Relaxed structures: Mo2IrSi3

Biaxial strain was applied to Mo2IrSi3 in the (110) plane. Positive strain is tensile. The atoms and the rest of the lattice relaxed, so that the only stress is the imposed one.

Mo2IrSi3 (P4/mmm), relaxed in AM05 (VASP):
{"group": "P4/mmm", "cell": {"a": 2.986, "c": 8.987}, "sites": [["Ir", "1b", 0, 0, 0.5], ["Mo", "2g", 0, 0, 0.1671], ["Si", "1c", 0.5, 0.5, 0], ["Si", "2h", 0.5, 0.5, 0.3285]]}

Mo2IrSi3 (P4/mmm), relaxed in BEEF-vdW (VASP):
{"group": "P4/mmm", "cell": {"a": 3.024, "c": 9.064}, "sites": [["Ir", "1b", 0, 0, 0.5], ["Mo", "2g", 0, 0, 0.167], ["Si", "1c", 0.5, 0.5, 0], ["Si", "2h", 0.5, 0.5, 0.3277]]}

Mo2IrSi3 (P4/mmm), relaxed in SCAN (VASP):
{"group": "P4/mmm", "cell": {"a": 2.979, "c": 8.98}, "sites": [["Ir", "1b", 0, 0, 0.5], ["Mo", "2g", 0, 0, 0.1676], ["Si", "1c", 0.5, 0.5, 0], ["Si", "2h", 0.5, 0.5, 0.3296]]}

Mo2IrSi3 (P4/mmm), relaxed in HSE03 (our DFT code):
{"group": "P4/mmm", "cell": {"a": 2.993, "c": 8.98}, "sites": [["Ir", "1b", 0, 0, 0.5], ["Mo", "2g", 0, 0, 0.1668], ["Si", "1c", 0.5, 0.5, 0], ["Si", "2h", 0.5, 0.5, 0.3276]]}

Mo2IrSi3 (P4/mmm), relaxed in vdW-DF-cx (SIESTA):
{"group": "P4/mmm", "cell": {"a": 3.012, "c": 9.061}, "sites": [["Ir", "1b", 0, 0, 0.5], ["Mo", "2g", 0, 0, 0.1674], ["Si", "1c", 0.5, 0.5, 0], ["Si", "2h", 0.5, 0.5, 0.3291]]}

Mo2IrSi3 (P4/mmm), +1% biaxial strain in the (110) plane, relaxed in r2SCAN (our DFT code):
{"group": "Cmmm", "cell": {"a": 4.196, "b": 4.284, "c": 9.105}, "sites": [["Ir", "2d", 0, 0, 0.5], ["Mo", "4k", 0, 0, 0.1677], ["Si", "2b", 0, 0.5, 0], ["Si", "4l", 0, 0.5, 0.3289]]}

Mo2IrSi3 (P4/mmm), +1% biaxial strain in the (110) plane, relaxed in PBEsol (our DFT code):
{"group": "Cmmm", "cell": {"a": 4.186, "b": 4.273, "c": 9.089}, "sites": [["Ir", "2d", 0, 0, 0.5], ["Mo", "4k", 0, 0, 0.1674], ["Si", "2b", 0, 0.5, 0], ["Si", "4l", 0, 0.5, 0.3289]]}

Mo2IrSi3 (P4/mmm), +1% biaxial strain in the (110) plane, relaxed in HSE03 (our DFT code):
{"group": "Cmmm", "cell": {"a": 4.184, "b": 4.275, "c": 9.069}, "sites": [["Ir", "2d", 0, 0, 0.5], ["Mo", "4k", 0, 0, 0.1672], ["Si", "2b", 0, 0.5, 0], ["Si", "4l", 0, 0.5, 0.3282]]}

Mo2IrSi3 (P4/mmm), +1% biaxial strain in the (110) plane, relaxed in HSE06 (our DFT code):
{"group": "Cmmm", "cell": {"a": 4.18, "b": 4.273, "c": 9.055}, "sites": [["Ir", "2d", 0, 0, 0.5], ["Mo", "4k", 0, 0, 0.167], ["Si", "2b", 0, 0.5, 0], ["Si", "4l", 0, 0.5, 0.3279]]}

Mo2IrSi3 (P4/mmm), +1% biaxial strain in the (110) plane, relaxed in vdW-DF-cx (SIESTA):
{"group": "Cmmm", "cell": {"a": 4.213, "b": 4.302, "c": 9.154}, "sites": [["Ir", "2d", 0, 0, 0.5], ["Mo", "4k", 0, 0, 0.1677], ["Si", "2b", 0, 0.5, 0], ["Si", "4l", 0, 0.5, 0.3298]]}

Mo2IrSi3 (P4/mmm), +2% biaxial strain in the (110) plane, relaxed in r2SCAN (our DFT code):
{"group": "Cmmm", "cell": {"a": 4.148, "b": 4.326, "c": 9.195}, "sites": [["Ir", "2d", 0, 0, 0.5], ["Mo", "4k", 0, 0, 0.168], ["Si", "2b", 0, 0.5, 0], ["Si", "4l", 0, 0.5, 0.3297]]}

Mo2IrSi3 (P4/mmm), +2% biaxial strain in the (110) plane, relaxed in PBEsol (our DFT code):
{"group": "Cmmm", "cell": {"a": 4.141, "b": 4.315, "c": 9.179}, "sites": [["Ir", "2d", 0, 0, 0.5], ["Mo", "4k", 0, 0, 0.1676], ["Si", "2b", 0, 0.5, 0], ["Si", "4l", 0, 0.5, 0.3296]]}

Mo2IrSi3 (P4/mmm), +2% biaxial strain in the (110) plane, relaxed in HSE03 (our DFT code):
{"group": "Cmmm", "cell": {"a": 4.136, "b": 4.318, "c": 9.159}, "sites": [["Ir", "2d", 0, 0, 0.5], ["Mo", "4k", 0, 0, 0.1675], ["Si", "2b", 0, 0.5, 0], ["Si", "4l", 0, 0.5, 0.3289]]}

Mo2IrSi3 (P4/mmm), +2% biaxial strain in the (110) plane, relaxed in HSE06 (our DFT code):
{"group": "Cmmm", "cell": {"a": 4.133, "b": 4.315, "c": 9.145}, "sites": [["Ir", "2d", 0, 0, 0.5], ["Mo", "4k", 0, 0, 0.1674], ["Si", "2b", 0, 0.5, 0], ["Si", "4l", 0, 0.5, 0.3285]]}

Mo2IrSi3 (P4/mmm), +2% biaxial strain in the (110) plane, relaxed in vdW-DF-cx (SIESTA):
{"group": "Cmmm", "cell": {"a": 4.166, "b": 4.345, "c": 9.245}, "sites": [["Ir", "2d", 0, 0, 0.5], ["Mo", "4k", 0, 0, 0.1679], ["Si", "2b", 0, 0.5, 0], ["Si", "4l", 0, 0.5, 0.3305]]}

Mo2IrSi3 (P4/mmm), +3% biaxial strain in the (110) plane, relaxed in r2SCAN (our DFT code):
{"group": "Cmmm", "cell": {"a": 4.102, "b": 4.369, "c": 9.286}, "sites": [["Ir", "2d", 0, 0, 0.5], ["Mo", "4k", 0, 0, 0.1681], ["Si", "2b", 0, 0.5, 0], ["Si", "4l", 0, 0.5, 0.3305]]}

Mo2IrSi3 (P4/mmm), +3% biaxial strain in the (110) plane, relaxed in PBEsol (our DFT code):
{"group": "Cmmm", "cell": {"a": 4.096, "b": 4.357, "c": 9.269}, "sites": [["Ir", "2d", 0, 0, 0.5], ["Mo", "4k", 0, 0, 0.1678], ["Si", "2b", 0, 0.5, 0], ["Si", "4l", 0, 0.5, 0.3303]]}

Mo2IrSi3 (P4/mmm), +3% biaxial strain in the (110) plane, relaxed in AM05 (VASP):
{"group": "Cmmm", "cell": {"a": 4.091, "b": 4.349, "c": 9.256}, "sites": [["Ir", "2d", 0, 0, 0.5], ["Mo", "4k", 0, 0, 0.1678], ["Si", "2b", 0, 0.5, 0], ["Si", "4l", 0, 0.5, 0.3304]]}

Mo2IrSi3 (P4/mmm), +3% biaxial strain in the (110) plane, relaxed in BEEF-vdW (VASP):
{"group": "Cmmm", "cell": {"a": 4.137, "b": 4.404, "c": 9.336}, "sites": [["Ir", "2d", 0, 0, 0.5], ["Mo", "4k", 0, 0, 0.1676], ["Si", "2b", 0, 0.5, 0], ["Si", "4l", 0, 0.5, 0.3297]]}

Mo2IrSi3 (P4/mmm), +3% biaxial strain in the (110) plane, relaxed in SCAN (VASP):
{"group": "Cmmm", "cell": {"a": 4.074, "b": 4.339, "c": 9.249}, "sites": [["Ir", "2d", 0, 0, 0.5], ["Mo", "4k", 0, 0, 0.1687], ["Si", "2b", 0, 0.5, 0], ["Si", "4l", 0, 0.5, 0.3319]]}

Mo2IrSi3 (P4/mmm), +3% biaxial strain in the (110) plane, relaxed in HSE03 (our DFT code):
{"group": "Cmmm", "cell": {"a": 4.09, "b": 4.36, "c": 9.248}, "sites": [["Ir", "2d", 0, 0, 0.5], ["Mo", "4k", 0, 0, 0.1678], ["Si", "2b", 0, 0.5, 0], ["Si", "4l", 0, 0.5, 0.3296]]}

Mo2IrSi3 (P4/mmm), +3% biaxial strain in the (110) plane, relaxed in HSE06 (our DFT code):
{"group": "Cmmm", "cell": {"a": 4.087, "b": 4.357, "c": 9.234}, "sites": [["Ir", "2d", 0, 0, 0.5], ["Mo", "4k", 0, 0, 0.1677], ["Si", "2b", 0, 0.5, 0], ["Si", "4l", 0, 0.5, 0.3293]]}

Mo2IrSi3 (P4/mmm), +3% biaxial strain in the (110) plane, relaxed in vdW-DF-cx (SIESTA):
{"group": "Cmmm", "cell": {"a": 4.12, "b": 4.387, "c": 9.335}, "sites": [["Ir", "2d", 0, 0, 0.5], ["Mo", "4k", 0, 0, 0.1682], ["Si", "2b", 0, 0.5, 0], ["Si", "4l", 0, 0.5, 0.3312]]}

Mo2IrSi3 (P4/mmm), +3% biaxial strain in the (110) plane, other dimensions held, relaxed in r2SCAN (our DFT code):
{"group": "Cmmm", "cell": {"a": 4.242, "b": 4.369, "c": 9.286}, "sites": [["Ir", "2d", 0, 0, 0.5], ["Mo", "4k", 0, 0, 0.1681], ["Si", "2b", 0, 0.5, 0], ["Si", "4l", 0, 0.5, 0.3292]]}

Mo2IrSi3 (P4/mmm), +3% biaxial strain in the (110) plane, other dimensions held, relaxed in PBEsol (our DFT code):
{"group": "Cmmm", "cell": {"a": 4.231, "b": 4.357, "c": 9.269}, "sites": [["Ir", "2d", 0, 0, 0.5], ["Mo", "4k", 0, 0, 0.1678], ["Si", "2b", 0, 0.5, 0], ["Si", "4l", 0, 0.5, 0.3292]]}

Mo2IrSi3 (P4/mmm), +3% biaxial strain in the (110) plane, other dimensions held, relaxed in HSE03 (our DFT code):
{"group": "Cmmm", "cell": {"a": 4.233, "b": 4.36, "c": 9.248}, "sites": [["Ir", "2d", 0, 0, 0.5], ["Mo", "4k", 0, 0, 0.1674], ["Si", "2b", 0, 0.5, 0], ["Si", "4l", 0, 0.5, 0.3283]]}

Mo2IrSi3 (P4/mmm), +3% biaxial strain in the (110) plane, other dimensions held, relaxed in HSE06 (our DFT code):
{"group": "Cmmm", "cell": {"a": 4.23, "b": 4.357, "c": 9.234}, "sites": [["Ir", "2d", 0, 0, 0.5], ["Mo", "4k", 0, 0, 0.1672], ["Si", "2b", 0, 0.5, 0], ["Si", "4l", 0, 0.5, 0.3279]]}

Mo2IrSi3 (P4/mmm), +3% biaxial strain in the (110) plane, other dimensions held, relaxed in vdW-DF-cx (SIESTA):
{"group": "Cmmm", "cell": {"a": 4.259, "b": 4.387, "c": 9.335}, "sites": [["Ir", "2d", 0, 0, 0.5], ["Mo", "4k", 0, 0, 0.1683], ["Si", "2b", 0, 0.5, 0], ["Si", "4l", 0, 0.5, 0.3303]]}
